Relaxed structures: VSe2

In VSe2, one V atom in 9 was replaced by In, Sb or Ta. All runs used one cell of 27 atoms, in which the atoms and the lattice relaxed.

In substituting for V in VSe2 (P-3m1), 1 in 9, spin-polarized, relaxed in rVV10:
{"group": "R3m", "cell": {"a": 10.468, "c": 18.134}, "sites": [["In", "3a", 0, 0, 0.0179], ["Se", "9b", 0.0942, 0.5471, 0.5857], ["Se", "9b", 0.1021, 0.551, 0.2534], ["Se", "9b", 0.1066, 0.2132, 0.2398], ["Se", "9b", 0.2024, 0.4048, 0.7496], ["Se", "9b", 0.2144, 0.1072, 0.4251], ["Se", "9b", 0.2209, 0.1105, 0.7486], ["V", "3a", 0, 0, 0.3321], ["V", "3a", 0, 0, 0.6533], ["V", "18c", 0.005, 0.3036, 0.3334]]}

In substituting for V in VSe2 (P-3m1), 1 in 9, spin-polarized, relaxed in r2SCAN+D3(BJ) (doubtful):
{"group": "R3m", "cell": {"a": 10.464, "c": 17.758}, "sites": [["In", "3a", 0, 0, 0.0035], ["Se", "9b", 0.0905, 0.5453, 0.5827], ["Se", "9b", 0.1068, 0.5534, 0.2527], ["Se", "9b", 0.1086, 0.2171, 0.2444], ["Se", "9b", 0.2093, 0.4187, 0.749], ["Se", "9b", 0.2181, 0.109, 0.4211], ["Se", "9b", 0.2207, 0.1103, 0.7522], ["V", "3a", 0, 0, 0.3342], ["V", "3a", 0, 0, 0.6609], ["V", "18c", 0.0089, 0.3209, 0.3341]]}

Sb substituting for V in VSe2 (P-3m1), 1 in 9, spin-polarized, relaxed in rVV10:
{"group": "R3m", "cell": {"a": 10.506, "c": 18.243}, "sites": [["Sb", "3a", 0, 0, 0.9966], ["Se", "9b", 0.0831, 0.5416, 0.5869], ["Se", "9b", 0.1079, 0.2157, 0.5733], ["Se", "9b", 0.1102, 0.2204, 0.2482], ["Se", "9b", 0.2099, 0.4199, 0.7483], ["Se", "9b", 0.2139, 0.1069, 0.7574], ["Se", "9b", 0.219, 0.438, 0.0776], ["V", "3a", 0, 0, 0.345], ["V", "3a", 0, 0, 0.6653], ["V", "18c", 0.037, 0.3607, 0.3301]]}

Sb substituting for V in VSe2 (P-3m1), 1 in 9, spin-polarized, relaxed in r2SCAN+D3(BJ) (doubtful):
{"group": "R3m", "cell": {"a": 10.465, "c": 18.093}, "sites": [["Sb", "3a", 0, 0, 0.9993], ["Se", "9b", 0.0923, 0.5462, 0.5869], ["Se", "9b", 0.1088, 0.2176, 0.5778], ["Se", "9b", 0.1099, 0.2197, 0.2477], ["Se", "9b", 0.2128, 0.4256, 0.748], ["Se", "9b", 0.2164, 0.1082, 0.7537], ["Se", "9b", 0.2202, 0.4405, 0.0777], ["V", "3a", 0, 0, 0.3412], ["V", "3a", 0, 0, 0.6634], ["V", "18c", 0.0259, 0.348, 0.3306]]}

Ta substituting for V in VSe2 (P-3m1), 1 in 9, spin-polarized, relaxed in rVV10:
{"group": "R-3m", "cell": {"a": 10.342, "c": 18.537}, "sites": [["Se", "18h", 0.1034, 0.5517, 0.5819], ["Se", "18h", 0.1103, 0.2206, 0.248], ["Se", "18h", 0.111, 0.2219, 0.5823], ["Ta", "3a", 0, 0, 0], ["V", "6c", 0, 0, 0.3357], ["V", "18f", 0, 0.3416, 0]]}

Ta substituting for V in VSe2 (P-3m1), 1 in 9, spin-polarized, relaxed in r2SCAN+D3(BJ) (doubtful):
{"group": "R-3m", "cell": {"a": 10.31, "c": 18.219}, "sites": [["Se", "18h", 0.1033, 0.5517, 0.5836], ["Se", "18h", 0.1102, 0.2204, 0.2479], ["Se", "18h", 0.111, 0.2219, 0.5831], ["Ta", "3a", 0, 0, 0], ["V", "6c", 0, 0, 0.3361], ["V", "18f", 0, 0.3445, 0]]}
